Computed properties of FeCuIr4Se8 (F-43m)

This crystal was derived from CuIr2Se4 (Fd-3m; itself made from CuIr2S4 by substitution) by replacing 50% of the Cu by Fe in an ordered pattern.

How was it computed?
PBE: plane-wave DFT (our DFT code), gave the structure
PET-OMat-S: machine-learned potential, relaxed for itself

Computing times, on virtual CPUs of a shared Intel Xeon (Granite Rapids) server
Method | k-points | One run
PBE (our DFT code) | 5×5×5 | 3.4 min on 2 CPUs
r2SCAN+rVV10 (our DFT code) | 5×5×5 | 2.5 min on 4 CPUs
HSEsol (our DFT code) | 3×3×3 | 8 min on 4 CPUs
PET-OMat-S | n/a | under 1 s on 1 CPU
One run is the wall time to compute the 14-atom cell from scratch, at fixed geometry with those k-points, plus any analysis of its bands, orbitals and charges, which differs between methods.

Bulk FeCuIr4Se8 was computed with parallel spins. At its relaxed geometry under PBE, the lower of two antiparallel starts ends about 95 meV per magnetic atom lower, so the moment, gap and stability given are not the ground state's.

What does the calculation predict?
Property | Method and value
Formation energy (eV/atom) | PBE gives −0.240, PET-OMat-S gives −0.227
Spin moment per atom (μB) | PBE gives 0.29
Volume per atom (Å³) | PBE gives 20.40, PET-OMat-S gives 20.44

It has no band gap in PBE, and the states at the Fermi level are mainly Fe d, Se p and Ir d. Local-orbital LDA in the program SIESTA disagrees on the formation energy, giving −0.081 eV/atom.

What is known of its stability?
At 0 K, PBE finds no imaginary vibration at the zone centre. Its PBE energy of mixing from CuIr2Se4 and FeIr2Se4 in the Fd-3m structure is −12 meV/atom.

Where are the atoms?
The crystal is cubic (F-43m). Its primitive cell in POSCAR format:
FeCuIr4Se8
1.0
0 5.2269 5.2269
5.2269 0 5.2269
5.2269 5.2269 0
Fe Cu Se Ir
1 1 8 4
Direct
0.75 0.75 0.75
0.5 0.5 0.5
0.8849 0.3452 0.8849
0.3639 0.3639 0.9084
0.3639 0.3639 0.3639
0.9084 0.3639 0.3639
0.8849 0.8849 0.8849
0.3452 0.8849 0.8849
0.3639 0.9084 0.3639
0.8849 0.8849 0.3452
0.1258 0.1258 0.6227
0.1258 0.6227 0.1258
0.6227 0.1258 0.1258
0.1258 0.1258 0.1258